Relaxed structures: HfPtS2Se2

Shear strain was applied to HfPtS2Se2 between [010] and [100]. The strain is the decrease of the right angle between them, in hundredths of a radian. Indices refer to the conventional cell of the ordered crystal (Pm). Only the atoms relaxed in the strained cells.

HfPtS2Se2 (Pm), relaxed in PBE+D3(BJ) (VASP):
{"group": "Pm", "cell": {"a": 5.789, "b": 3.651, "c": 5.944, "beta": 90.86}, "sites": [["Hf", "1b", 0.9736, 0.5, 0.4645], ["Pt", "1a", 0.0014, 0, 0.0204], ["S", "1a", 0.7122, 0, 0.3337], ["S", "1b", 0.7851, 0.5, 0.8549], ["Se", "1a", 0.2503, 0, 0.6746], ["Se", "1b", 0.2775, 0.5, 0.1519]]}

HfPtS2Se2 (Pm), relaxed in r2SCAN+rVV10 (VASP):
{"group": "Pm", "cell": {"a": 5.98, "b": 3.66, "c": 6.02, "beta": 90.48}, "sites": [["Hf", "1b", 0.9735, 0.5, 0.4713], ["Pt", "1a", 0.0028, 0, 0.0154], ["S", "1a", 0.7287, 0, 0.3302], ["S", "1b", 0.7909, 0.5, 0.8567], ["Se", "1a", 0.2415, 0, 0.6741], ["Se", "1b", 0.2626, 0.5, 0.1522]]}

HfPtS2Se2 (Pm), +2.25% shear strain between [010] and [100], relaxed in PBE+D3(BJ) (VASP):
6
Lattice="0.0651 5.789 0.0002 -3.6513 -0.0411 0 0.001 0.0892 5.9431" pbc="T T T"
S -1.742 4.537 0.862
Se -0.016 1.477 1.934
Hf -1.764 5.664 3.183
S -3.574 4.142 3.96
Se -1.837 1.662 5.041
Pt -3.647 0.054 5.822

HfPtS2Se2 (Pm), +4.5% shear strain between [010] and [100], relaxed in PBE+D3(BJ) (VASP):
6
Lattice="0.1303 5.789 0.0002 -3.6513 -0.0822 0 0.002 0.0892 5.9431" pbc="T T T"
S -1.657 4.515 0.862
Se -0.033 1.477 1.933
Hf -1.702 5.644 3.182
S -3.497 4.104 3.958
Se -1.849 1.639 5.043
Pt -3.643 0.012 5.823

HfPtS2Se2 (Pm), +6.75% shear strain between [010] and [100], relaxed in PBE+D3(BJ) (VASP):
6
Lattice="0.1954 5.789 0.0002 -3.6513 -0.1232 0 0.003 0.0892 5.9431" pbc="T T T"
S -1.574 4.494 0.861
Se -0.049 1.476 1.933
Hf -1.64 5.626 3.181
S -3.419 4.067 3.955
Se -1.861 1.617 5.047
Pt -3.64 -0.032 5.824

HfPtS2Se2 (Pm), +6.75% shear strain between [010] and [100], relaxed in r2SCAN+rVV10 (VASP):
6
Lattice="0.1958 5.9797 -0.02 -3.6594 -0.1273 0.0004 0.003 0.0713 6.0193" pbc="T T T"
S -1.581 4.674 0.846
Se -0.049 1.466 1.956
Hf -1.64 5.798 3.161
S -3.42 4.285 4.014
Se -1.869 1.563 5.103
Pt -3.65 -0.043 5.928
